CoNiS3 (R-3)

This crystal was derived from CoNiO3 (P-1) by replacing O by S.

Method
The geometry is from r2SCAN (VASP, 520 eV cutoff) under symmetry constraints. Values from PBEsol (Quantum ESPRESSO) and optB88-vdW (VASP) follow a separate relaxation.

Computing times, on virtual CPUs of a shared Intel Xeon server
Method | k-points | One run
r2SCAN (VASP) | 8×8×8 | not given
PBEsol (Quantum ESPRESSO) | 8×8×8 | 3.8 min on 8 CPUs
optB88-vdW (VASP) | 8×8×8 | not given
LAK (VASP) | 8×8×8 | not given
One run is the wall time to compute the 10-atom cell from scratch, at fixed geometry with those k-points, plus any analysis of its bands, orbitals and charges, which differs between methods.

The properties listed below are for a state with no moment on Co or Ni. The formation energy's elemental references include the S8 molecule. The density of states is a broadened average over interpolated bands, and can be 20% or more from the value at the Fermi level itself.

Structure
Trigonal, R-3 (No. 148, hexagonal axes), with a = 5.720 Å, c = 15.186 Å
S 18f (0.3063, 0.0038, 0.2485)
Co 6c (0, 0, 0.1525)
Ni 6c (0, 0, 0.3485)

Stability
At 0 K, local-orbital PBEsol in the program SIESTA finds no imaginary vibration at the zone centre.

Properties
Formation energy (eV/atom): r2SCAN gives −0.424, PBEsol gives −0.463, optB88-vdW gives −0.526
Volume per atom (Å³): r2SCAN gives 14.34, PBEsol gives 13.86, optB88-vdW gives 14.65
Density of states at E_F (states/eV per atom): r2SCAN gives 0.70, PBEsol gives 0.74, optB88-vdW gives 0.76

It has no band gap in r2SCAN, and the states at the Fermi level are mainly Ni d, Co d and S p.